Relaxed structures: Mg4Pt2Ag

In Mg4Pt2Ag, one Ag atom in 4 was replaced by Ni, Cu or Cd. All runs used one cell of 28 atoms, in which the atoms and the lattice relaxed.

Mg4Pt2Ag (R-3m), relaxed in r2SCAN+rVV10:
{"group": "R-3m", "cell": {"a": 4.497, "c": 21.338}, "sites": [["Ag", "3a", 0, 0, 0], ["Mg", "6c", 0, 0, 0.1309], ["Mg", "6c", 0, 0, 0.3857], ["Pt", "6c", 0, 0, 0.2556]]}

Ni substituting for Ag in Mg4Pt2Ag (R-3m), 1 in 4, relaxed in r2SCAN:
{"group": "R-3m", "cell": {"a": 8.971, "c": 21.371}, "sites": [["Ag", "9e", 0, 0.5, 0], ["Mg", "6c", 0, 0, 0.1278], ["Mg", "6c", 0, 0, 0.3866], ["Mg", "18h", 0.0023, 0.5011, 0.8692], ["Mg", "18h", 0.0068, 0.5034, 0.617], ["Ni", "3a", 0, 0, 0], ["Pt", "6c", 0, 0, 0.2554], ["Pt", "18h", 0.0015, 0.5008, 0.7448]]}

Ni substituting for Ag in Mg4Pt2Ag (R-3m), 1 in 4, relaxed in PBEsol:
{"group": "R-3m", "cell": {"a": 8.949, "c": 21.285}, "sites": [["Ag", "9e", 0, 0.5, 0], ["Mg", "6c", 0, 0, 0.1279], ["Mg", "6c", 0, 0, 0.3867], ["Mg", "18h", 0.0023, 0.5011, 0.8692], ["Mg", "18h", 0.0063, 0.5031, 0.6166], ["Ni", "3a", 0, 0, 0], ["Pt", "6c", 0, 0, 0.256], ["Pt", "18h", 0.0013, 0.5006, 0.7443]]}

Ni substituting for Ag in Mg4Pt2Ag (R-3m), 1 in 4, relaxed in r2SCAN+rVV10:
{"group": "R-3m", "cell": {"a": 8.943, "c": 21.269}, "sites": [["Ag", "9e", 0, 0.5, 0], ["Mg", "6c", 0, 0, 0.1279], ["Mg", "6c", 0, 0, 0.3869], ["Mg", "18h", 0.0022, 0.5011, 0.8691], ["Mg", "18h", 0.0066, 0.5033, 0.6166], ["Ni", "3a", 0, 0, 0], ["Pt", "6c", 0, 0, 0.2557], ["Pt", "18h", 0.0015, 0.5007, 0.7444]]}

Cu substituting for Ag in Mg4Pt2Ag (R-3m), 1 in 4, relaxed in r2SCAN:
{"group": "R-3m", "cell": {"a": 8.99, "c": 21.376}, "sites": [["Ag", "9e", 0, 0.5, 0], ["Cu", "3a", 0, 0, 0], ["Mg", "6c", 0, 0, 0.129], ["Mg", "6c", 0, 0, 0.3859], ["Mg", "18h", 0.002, 0.501, 0.8691], ["Mg", "18h", 0.0036, 0.5018, 0.6158], ["Pt", "6c", 0, 0, 0.2553], ["Pt", "18h", 0.0016, 0.5008, 0.7444]]}

Cu substituting for Ag in Mg4Pt2Ag (R-3m), 1 in 4, relaxed in PBEsol:
{"group": "R-3m", "cell": {"a": 8.968, "c": 21.29}, "sites": [["Ag", "9e", 0, 0.5, 0], ["Cu", "3a", 0, 0, 0], ["Mg", "6c", 0, 0, 0.1291], ["Mg", "6c", 0, 0, 0.3861], ["Mg", "18h", 0.002, 0.501, 0.8691], ["Mg", "18h", 0.0032, 0.5016, 0.6154], ["Pt", "6c", 0, 0, 0.2559], ["Pt", "18h", 0.0014, 0.5007, 0.7439]]}

Cu substituting for Ag in Mg4Pt2Ag (R-3m), 1 in 4, relaxed in r2SCAN+rVV10:
{"group": "R-3m", "cell": {"a": 8.963, "c": 21.273}, "sites": [["Ag", "9e", 0, 0.5, 0], ["Cu", "3a", 0, 0, 0], ["Mg", "6c", 0, 0, 0.1291], ["Mg", "6c", 0, 0, 0.3863], ["Mg", "18h", 0.0019, 0.501, 0.869], ["Mg", "18h", 0.0035, 0.5017, 0.6155], ["Pt", "6c", 0, 0, 0.2556], ["Pt", "18h", 0.0016, 0.5008, 0.7441]]}

Cd substituting for Ag in Mg4Pt2Ag (R-3m), 1 in 4, relaxed in r2SCAN:
{"group": "R-3m", "cell": {"a": 9.05, "c": 21.437}, "sites": [["Ag", "9e", 0, 0.5, 0], ["Cd", "3a", 0, 0, 0], ["Mg", "6c", 0, 0, 0.1327], ["Mg", "6c", 0, 0, 0.3852], ["Mg", "18h", 0.0019, 0.501, 0.1311], ["Mg", "18h", 0.0044, 0.5022, 0.3872], ["Pt", "6c", 0, 0, 0.2553], ["Pt", "18h", 0.0018, 0.5009, 0.7439]]}

Cd substituting for Ag in Mg4Pt2Ag (R-3m), 1 in 4, relaxed in PBEsol:
{"group": "R-3m", "cell": {"a": 9.027, "c": 21.329}, "sites": [["Ag", "9e", 0, 0.5, 0], ["Cd", "3a", 0, 0, 0], ["Mg", "6c", 0, 0, 0.1328], ["Mg", "6c", 0, 0, 0.3856], ["Mg", "18h", 0.0018, 0.5009, 0.1311], ["Mg", "18h", 0.0043, 0.5021, 0.3876], ["Pt", "6c", 0, 0, 0.256], ["Pt", "18h", 0.0017, 0.5009, 0.7432]]}

Cd substituting for Ag in Mg4Pt2Ag (R-3m), 1 in 4, relaxed in r2SCAN+rVV10:
{"group": "R-3m", "cell": {"a": 9.021, "c": 21.336}, "sites": [["Ag", "9e", 0, 0.5, 0], ["Cd", "3a", 0, 0, 0], ["Mg", "6c", 0, 0, 0.1328], ["Mg", "6c", 0, 0, 0.3856], ["Mg", "18h", 0.0019, 0.501, 0.1312], ["Mg", "18h", 0.0043, 0.5021, 0.3875], ["Pt", "6c", 0, 0, 0.2557], ["Pt", "18h", 0.0018, 0.5009, 0.7435]]}
